Relaxed structures: H6VO3F3

In H6VO3F3, every V atom was replaced by Mn, Fe or Ni. Each began in the structure of H6VO3F3, and the atoms and the lattice relaxed within its symmetry.

H6NiO3F3 (R3m), spin-polarized, relaxed in vdW-DF-C09 (SIESTA):
{"group": "R3m", "cell": {"a": 7.056, "c": 7.071}, "sites": [["F", "9b", 0.2065, 0.4129, 0.5151], ["H", "18c", 0.0533, 0.3441, 0.1589], ["Ni", "3a", 0, 0, 0.0043], ["O", "9b", 0.0846, 0.5423, 0.8342]]}
